Relaxed structures: Pt2Ni2SiGe3

Biaxial strain was applied to Pt2Ni2SiGe3 in the (010) plane. Positive strain is tensile. Indices refer to the conventional cell of the ordered crystal (Pm). The atoms and the rest of the lattice relaxed, so that the only stress is the imposed one.

Pt2Ni2SiGe3 (Pm), -1.5% biaxial strain in the (010) plane, relaxed in r2SCAN:
{"group": "Pm", "cell": {"a": 5.396, "b": 3.641, "c": 5.893, "beta": 90.48}, "sites": [["Ge", "1a", 0.1786, 0, 0.593], ["Ge", "1b", 0.3226, 0.5, 0.0943], ["Ge", "1b", 0.8122, 0.5, 0.4081], ["Ni", "1a", 0.5025, 0, 0.3051], ["Ni", "1b", 0.9958, 0.5, 0.8089], ["Pt", "1a", 0.0001, 0, 0.1798], ["Pt", "1b", 0.5032, 0.5, 0.6997], ["Si", "1a", 0.6849, 0, 0.911]]}

Pt2Ni2SiGe3 (Pm), -1.5% biaxial strain in the (010) plane, relaxed in PBEsol:
{"group": "Pm", "cell": {"a": 5.373, "b": 3.644, "c": 5.839, "beta": 90.49}, "sites": [["Ge", "1a", 0.1759, 0, 0.5962], ["Ge", "1b", 0.3253, 0.5, 0.0972], ["Ge", "1b", 0.8131, 0.5, 0.4052], ["Ni", "1a", 0.5046, 0, 0.3084], ["Ni", "1b", 0.9929, 0.5, 0.8111], ["Pt", "1a", 0.003, 0, 0.1776], ["Pt", "1b", 0.5001, 0.5, 0.6968], ["Si", "1a", 0.685, 0, 0.9074]]}

Pt2Ni2SiGe3 (Pm), +1.5% biaxial strain in the (010) plane, relaxed in r2SCAN:
{"group": "Pm", "cell": {"a": 5.561, "b": 3.517, "c": 6.073, "beta": 90.48}, "sites": [["Ge", "1a", 0.1816, 0, 0.5855], ["Ge", "1b", 0.3196, 0.5, 0.0859], ["Ge", "1b", 0.81, 0.5, 0.4162], ["Ni", "1a", 0.5001, 0, 0.3031], ["Ni", "1b", 0.9971, 0.5, 0.808], ["Pt", "1a", 0.9964, 0, 0.1805], ["Pt", "1b", 0.5076, 0.5, 0.7017], ["Si", "1a", 0.6875, 0, 0.9192]]}

Pt2Ni2SiGe3 (Pm), +1.5% biaxial strain in the (010) plane, relaxed in PBEsol:
{"group": "Pm", "cell": {"a": 5.537, "b": 3.508, "c": 6.017, "beta": 90.49}, "sites": [["Ge", "1a", 0.1787, 0, 0.5876], ["Ge", "1b", 0.3228, 0.5, 0.0877], ["Ge", "1b", 0.8102, 0.5, 0.414], ["Ni", "1a", 0.5024, 0, 0.3068], ["Ni", "1b", 0.9937, 0.5, 0.8106], ["Pt", "1a", 0.9999, 0, 0.1787], ["Pt", "1b", 0.5039, 0.5, 0.6984], ["Si", "1a", 0.6884, 0, 0.9162]]}

Pt2Ni2SiGe3 (Pm), +3% biaxial strain in the (010) plane, relaxed in r2SCAN:
{"group": "Pm", "cell": {"a": 5.643, "b": 3.453, "c": 6.162, "beta": 90.48}, "sites": [["Ge", "1a", 0.1831, 0, 0.5823], ["Ge", "1b", 0.318, 0.5, 0.0821], ["Ge", "1b", 0.8087, 0.5, 0.4197], ["Ni", "1a", 0.4993, 0, 0.3019], ["Ni", "1b", 0.997, 0.5, 0.8075], ["Pt", "1a", 0.9947, 0, 0.1808], ["Pt", "1b", 0.51, 0.5, 0.7031], ["Si", "1a", 0.6893, 0, 0.9226]]}

Pt2Ni2SiGe3 (Pm), +3% biaxial strain in the (010) plane, relaxed in PBEsol:
{"group": "Pm", "cell": {"a": 5.619, "b": 3.439, "c": 6.106, "beta": 90.49}, "sites": [["Ge", "1a", 0.1801, 0, 0.5839], ["Ge", "1b", 0.3213, 0.5, 0.0834], ["Ge", "1b", 0.8088, 0.5, 0.4179], ["Ni", "1a", 0.5017, 0, 0.3058], ["Ni", "1b", 0.9934, 0.5, 0.8102], ["Pt", "1a", 0.9985, 0, 0.1791], ["Pt", "1b", 0.506, 0.5, 0.6996], ["Si", "1a", 0.6903, 0, 0.9202]]}

Pt2Ni2SiGe3 (Pm), +3% biaxial strain in the (010) plane, other dimensions held, relaxed in r2SCAN:
{"group": "Pm", "cell": {"a": 5.643, "b": 3.577, "c": 6.162, "beta": 90.48}, "sites": [["Ge", "1a", 0.1865, 0, 0.5858], ["Ge", "1b", 0.3143, 0.5, 0.086], ["Ge", "1b", 0.8068, 0.5, 0.4151], ["Ni", "1a", 0.4963, 0, 0.3003], ["Ni", "1b", 0.001, 0.5, 0.8062], ["Pt", "1a", 0.9918, 0, 0.1824], ["Pt", "1b", 0.5129, 0.5, 0.7062], ["Si", "1a", 0.6905, 0, 0.9181]]}

Pt2Ni2SiGe3 (Pm), +3% biaxial strain in the (010) plane, other dimensions held, relaxed in PBEsol:
{"group": "Pm", "cell": {"a": 5.619, "b": 3.574, "c": 6.106, "beta": 90.49}, "sites": [["Ge", "1a", 0.1835, 0, 0.5881], ["Ge", "1b", 0.3175, 0.5, 0.088], ["Ge", "1b", 0.8067, 0.5, 0.4124], ["Ni", "1a", 0.4988, 0, 0.3044], ["Ni", "1b", 0.9971, 0.5, 0.8092], ["Pt", "1a", 0.9956, 0, 0.1807], ["Pt", "1b", 0.5088, 0.5, 0.7028], ["Si", "1a", 0.692, 0, 0.9144]]}
